Trigonal TaW2Se4Te2 from first principles

This crystal was modelled from NbW2Se4Te2 (P3m1) by replacing Nb by Ta.

Our DFT code relaxed the cell in r2SCAN+rVV10, with our DFT code's soft PAW datasets, plane waves to 500 eV, Gaussian smearing of 0.1 eV. A copy was also relaxed with rVV10 (our DFT code).

Computing times, on virtual CPUs of a shared AMD EPYC server
Method | k-points | One run
r2SCAN+rVV10 (our DFT code) | 11×11×2 | 2.2 min on 1 CPU
r2SCAN+rVV10 (VASP) | 11×11×2 | not given
rVV10 (our DFT code) | 11×11×2 | 88 s on 1 CPU
r2SCAN (our DFT code) | 11×11×2 | 89 s on 1 CPU
mBEEF (VASP) | 11×11×2 | not given
HSE06 (our DFT code) | 10×10×2 | 2.7 min on 8 CPUs
One run is the wall time to compute the 9-atom cell from scratch, at fixed geometry with those k-points, plus any analysis of its bands, orbitals and charges, which differs between methods.

A machine-learned potential finds that this structure, once disturbed, distorts and gains at least 9 meV per atom. The density of states is a broadened average over interpolated bands, and can be 20% or more from the value at the Fermi level itself.

data_TaW2Se4Te2
_symmetry_space_group_name_H-M 'P3m1'
_symmetry_Int_Tables_number 156
_cell_length_a 3.377
_cell_length_b 3.377
_cell_length_c 21.149
_cell_angle_alpha 90
_cell_angle_beta 90
_cell_angle_gamma 120
loop_
_atom_site_label
_atom_site_fract_x
_atom_site_fract_y
_atom_site_fract_z
Se1 0 0 0.5899
Se2 0 0 0.7449
Se3 0.3333 0.6667 0.2823
Se4 0.3333 0.6667 0.4373
Ta1 0 0 0.9992
Te1 0.3333 0.6667 0.0927
Te2 0.3333 0.6667 0.9057
W1 0 0 0.3598
W2 0.3333 0.6667 0.6673

Formation energy (eV/atom): r2SCAN+rVV10 gives −0.460, rVV10 gives −0.316
Volume per atom (Å³): r2SCAN+rVV10 gives 23.21, rVV10 gives 23.90
Density of states at E_F (states/eV per atom): r2SCAN+rVV10 gives 0.52, rVV10 gives 0.55

It has no band gap in r2SCAN+rVV10, and the states at the Fermi level are mainly Te p and Ta d. It has none in HSE06 either.